Relaxed structures: In3GaAl2N6

Films of In3GaAl2N6 with (100) faces were cut to different thicknesses. Each has the bulk's composition, and bare surfaces. Indices refer to the conventional cell of the ordered crystal (C2). The in-plane lattice was held at the bulk's, and all atoms relaxed.

In3GaAl2N6 (C2), relaxed in r2SCAN+D3(BJ):
{"group": "C2", "cell": {"a": 10.375, "b": 4.677, "c": 6.661, "beta": 107.84}, "sites": [["Al", "4c", 0.1716, 0.8311, 0.346], ["Ga", "2b", 0, 0.3295, 0.5], ["In", "2a", 0, 0.3327, 0], ["In", "4c", 0.1632, 0.8313, 0.8191], ["N", "4c", 0.0188, 0.0775, 0.2773], ["N", "4c", 0.1676, 0.5596, 0.5608], ["N", "4c", 0.1693, 0.6195, 0.1055]]}

The (100) surface of In3GaAl2N6 (C2), 5.0 Å film, relaxed in HSE06:
12
Lattice="4.6856 0 0 0 6.659 0 0 0 16.3956" pbc="T T F"
N 0.604 4.919 6.463
In 1.409 0.112 6.563
N 0.4 1.878 6.588
Al 1.414 3.356 6.806
N 2.778 3.293 8.1
Ga 3.934 1.734 8.198
In 3.943 5.064 8.198
N 2.778 0.176 8.295
Al 1.414 0.113 9.59
N 0.4 1.591 9.808
In 1.409 3.357 9.833
N 0.604 5.209 9.932

The (100) surface of In3GaAl2N6 (C2), 5.0 Å film, relaxed in PBEsol:
12
Lattice="4.6915 0 0 0 6.67 0 0 0 16.3956" pbc="T T F"
N 0.593 4.926 6.438
In 1.408 0.111 6.57
N 0.388 1.883 6.573
Al 1.42 3.362 6.797
N 2.792 3.296 8.092
Ga 3.951 1.737 8.198
In 3.959 5.072 8.198
N 2.792 0.179 8.304
Al 1.42 0.113 9.598
N 0.388 1.592 9.823
In 1.408 3.363 9.826
N 0.593 5.219 9.958

The (100) surface of In3GaAl2N6 (C2), 5.0 Å film, relaxed in r2SCAN:
12
Lattice="4.6918 0 0 0 6.6822 0 0 0 16.3956" pbc="T T F"
N 0.605 4.93 6.455
In 1.413 0.111 6.556
N 0.394 1.886 6.585
Al 1.418 3.364 6.795
N 2.783 3.299 8.088
Ga 3.941 1.74 8.198
In 3.947 5.082 8.198
N 2.783 0.182 8.307
Al 1.418 0.117 9.601
N 0.394 1.595 9.811
In 1.413 3.37 9.84
N 0.605 5.233 9.94

The (100) surface of In3GaAl2N6 (C2), 5.0 Å film, relaxed in r2SCAN+D3(BJ):
12
Lattice="4.6775 0 0 0 6.6614 0 0 0 16.3956" pbc="T T F"
N 0.599 4.916 6.449
In 1.416 0.111 6.552
N 0.388 1.879 6.581
Al 1.414 3.353 6.792
N 2.773 3.289 8.088
Ga 3.931 1.735 8.198
In 3.94 5.066 8.198
N 2.773 0.181 8.308
Al 1.414 0.117 9.603
N 0.388 1.591 9.814
In 1.416 3.359 9.844
N 0.599 5.216 9.947

The (100) surface of In3GaAl2N6 (C2), 9.9 Å film, relaxed in HSE06:
24
Lattice="4.6856 0 0 0 6.659 0 0 0 21.3464" pbc="T T F"
N 0.598 4.934 6.426
In 1.401 0.125 6.646
N 0.366 1.877 6.647
Al 1.37 3.362 6.811
N 2.753 3.299 8.051
In 3.916 5.084 8.086
Ga 3.905 1.731 8.209
N 2.735 0.189 8.328
N 0.571 5.221 9.818
Al 1.577 0.157 9.877
N 0.309 1.613 9.892
In 1.584 3.343 9.879
N 2.652 0.261 11.454
Al 3.92 1.716 11.47
N 2.914 3.312 11.528
In 3.926 5.19 11.467
N 0.392 1.685 13.018
Ga 1.562 0.143 13.138
In 1.573 3.449 13.26
N 0.41 5.233 13.296
Al 3.712 5.171 14.535
In 3.744 1.749 14.7
N 2.708 6.656 14.699
N 2.941 3.599 14.921

The (100) surface of In3GaAl2N6 (C2), 9.9 Å film, relaxed in PBEsol:
24
Lattice="4.6915 0 0 0 6.67 0 0 0 21.3464" pbc="T T F"
N 0.584 4.939 6.401
In 1.398 0.122 6.65
N 0.35 1.879 6.63
Al 1.37 3.365 6.807
N 2.764 3.3 8.046
In 3.924 5.092 8.084
Ga 3.917 1.731 8.207
N 2.744 0.191 8.331
N 0.577 5.231 9.817
Al 1.584 0.159 9.877
N 0.313 1.612 9.889
In 1.587 3.35 9.877
N 2.658 0.265 11.457
Al 3.93 1.718 11.469
N 2.922 3.316 11.53
In 3.933 5.197 11.469
N 0.398 1.686 13.016
Ga 1.572 0.145 13.14
In 1.578 3.455 13.262
N 0.418 5.247 13.301
Al 3.716 5.181 14.539
In 3.743 1.755 14.697
N 2.696 6.668 14.716
N 2.93 3.608 14.945

The (100) surface of In3GaAl2N6 (C2), 9.9 Å film, relaxed in r2SCAN:
24
Lattice="4.6918 0 0 0 6.6822 0 0 0 21.3464" pbc="T T F"
N 0.6 4.942 6.415
In 1.405 0.122 6.634
N 0.36 1.883 6.642
Al 1.374 3.367 6.8
N 2.759 3.303 8.041
In 3.919 5.102 8.081
Ga 3.911 1.733 8.207
N 2.738 0.194 8.332
N 0.578 5.245 9.817
Al 1.579 0.16 9.877
N 0.308 1.613 9.892
In 1.583 3.355 9.877
N 2.654 0.267 11.454
Al 3.925 1.72 11.469
N 2.923 3.318 11.53
In 3.929 5.207 11.469
N 0.392 1.687 13.014
Ga 1.566 0.147 13.14
In 1.574 3.46 13.265
N 0.413 5.259 13.306
Al 3.719 5.195 14.546
In 3.751 1.758 14.712
N 2.705 6.679 14.705
N 2.946 3.62 14.932

The (100) surface of In3GaAl2N6 (C2), 9.9 Å film, relaxed in r2SCAN+D3(BJ):
24
Lattice="4.6775 0 0 0 6.6614 0 0 0 21.3464" pbc="T T F"
N 0.594 4.927 6.413
In 1.406 0.122 6.636
N 0.353 1.876 6.642
Al 1.37 3.356 6.802
N 2.749 3.293 8.045
In 3.91 5.086 8.085
Ga 3.901 1.727 8.212
N 2.729 0.192 8.338
N 0.576 5.228 9.818
Al 1.574 0.159 9.878
N 0.306 1.608 9.893
In 1.579 3.344 9.879
N 2.645 0.267 11.453
Al 3.913 1.715 11.468
N 2.915 3.308 11.529
In 3.918 5.192 11.467
N 0.39 1.682 13.009
Ga 1.562 0.147 13.135
In 1.571 3.45 13.261
N 0.411 5.243 13.301
Al 3.709 5.18 14.544
In 3.745 1.752 14.711
N 2.692 6.66 14.704
N 2.933 3.609 14.933

The (100) surface of In3GaAl2N6 (C2), 14.9 Å film, relaxed in HSE06:
36
Lattice="4.6856 0 0 0 6.659 0 0 0 26.2972" pbc="T T F"
N 0.585 4.937 6.431
N 0.358 1.875 6.642
In 1.396 0.124 6.656
Al 1.359 3.363 6.8
N 2.747 3.3 8.034
In 3.909 5.086 8.099
Ga 3.897 1.73 8.205
N 2.726 0.19 8.342
In 1.569 3.345 9.85
N 0.559 5.224 9.832
Al 1.567 0.156 9.891
N 0.3 1.611 9.886
N 2.641 0.261 11.484
Al 3.913 1.714 11.467
N 2.919 3.315 11.482
In 3.923 5.198 11.503
N 0.378 1.687 12.988
Ga 1.559 0.139 13.149
In 1.578 3.469 13.149
N 0.378 5.25 13.309
N 2.641 0.017 14.813
In 3.923 1.74 14.794
N 2.919 3.623 14.815
Al 3.913 5.224 14.831
Al 1.567 0.122 16.406
In 1.569 3.592 16.448
N 0.3 5.327 16.412
N 0.559 1.714 16.465
N 2.726 0.089 17.955
Ga 3.897 5.207 18.092
In 3.909 1.851 18.198
N 2.747 3.637 18.263
Al 1.359 3.574 19.498
In 1.396 0.154 19.641
N 0.358 5.062 19.655
N 0.585 2 19.866

The (100) surface of In3GaAl2N6 (C2), 14.9 Å film, relaxed in PBEsol:
36
Lattice="4.6915 0 0 0 6.67 0 0 0 26.2972" pbc="T T F"
N 0.57 4.947 6.405
N 0.341 1.881 6.624
In 1.391 0.126 6.658
Al 1.358 3.371 6.795
N 2.757 3.304 8.027
In 3.915 5.098 8.094
Ga 3.908 1.735 8.202
N 2.733 0.196 8.344
In 1.571 3.354 9.846
N 0.563 5.236 9.828
Al 1.572 0.16 9.891
N 0.302 1.613 9.883
N 2.645 0.266 11.486
Al 3.922 1.716 11.467
N 2.926 3.32 11.482
In 3.928 5.206 11.501
N 0.383 1.686 12.988
Ga 1.566 0.14 13.149
In 1.579 3.475 13.149
N 0.383 5.263 13.309
N 2.645 0.013 14.811
In 3.928 1.743 14.796
N 2.926 3.629 14.815
Al 3.922 5.233 14.83
Al 1.572 0.119 16.407
N 0.302 5.336 16.415
N 0.563 1.713 16.469
In 1.571 3.595 16.451
N 2.733 0.083 17.953
Ga 3.908 5.214 18.095
In 3.915 1.851 18.203
N 2.757 3.645 18.27
Al 1.358 3.578 19.503
In 1.391 0.153 19.639
N 0.341 5.068 19.673
N 0.57 2.002 19.892

The (100) surface of In3GaAl2N6 (C2), 14.9 Å film, relaxed in r2SCAN:
36
Lattice="4.6918 0 0 0 6.6822 0 0 0 26.2972" pbc="T T F"
N 0.587 4.946 6.417
In 1.399 0.122 6.641
N 0.352 1.882 6.634
Al 1.363 3.369 6.786
N 2.753 3.304 8.021
In 3.912 5.104 8.09
Ga 3.904 1.733 8.2
N 2.728 0.195 8.344
In 1.568 3.357 9.844
N 0.565 5.247 9.828
Al 1.568 0.158 9.889
N 0.299 1.61 9.883
N 2.642 0.267 11.482
Al 3.919 1.716 11.464
N 2.929 3.319 11.48
In 3.925 5.215 11.501
N 0.379 1.687 12.983
Ga 1.562 0.14 13.149
In 1.577 3.481 13.149
N 0.379 5.275 13.314
N 2.642 0.013 14.815
In 3.925 1.747 14.796
N 2.929 3.643 14.817
Al 3.919 5.246 14.833
Al 1.568 0.121 16.409
N 0.299 5.351 16.414
N 0.565 1.715 16.469
In 1.568 3.605 16.453
N 2.728 0.085 17.953
Ga 3.904 5.229 18.097
In 3.912 1.857 18.207
N 2.753 3.657 18.276
Al 1.363 3.593 19.512
In 1.399 0.158 19.656
N 0.352 5.08 19.663
N 0.587 2.016 19.88

The (100) surface of In3GaAl2N6 (C2), 14.9 Å film, relaxed in r2SCAN+D3(BJ):
36
Lattice="4.6775 0 0 0 6.6614 0 0 0 26.2972" pbc="T T F"
N 0.581 4.929 6.423
In 1.4 0.12 6.65
N 0.346 1.873 6.642
Al 1.359 3.355 6.795
N 2.744 3.292 8.033
In 3.902 5.087 8.102
Ga 3.893 1.725 8.213
N 2.719 0.192 8.357
N 0.564 5.228 9.836
Al 1.564 0.156 9.897
N 0.297 1.603 9.891
In 1.564 3.344 9.853
N 2.634 0.266 11.486
Al 3.907 1.709 11.469
N 2.921 3.308 11.485
In 3.913 5.198 11.506
N 0.378 1.681 12.983
Ga 1.558 0.139 13.149
In 1.571 3.47 13.149
N 0.378 5.259 13.314
N 2.634 0.013 14.811
In 3.913 1.742 14.791
N 2.921 3.632 14.812
Al 3.907 5.231 14.828
Al 1.564 0.122 16.4
In 1.564 3.596 16.444
N 0.297 5.337 16.406
N 0.564 1.712 16.461
N 2.719 0.087 17.94
Ga 3.893 5.215 18.085
In 3.902 1.853 18.195
N 2.744 3.648 18.265
Al 1.359 3.585 19.502
In 1.4 0.159 19.647
N 0.346 5.067 19.655
N 0.581 2.011 19.874
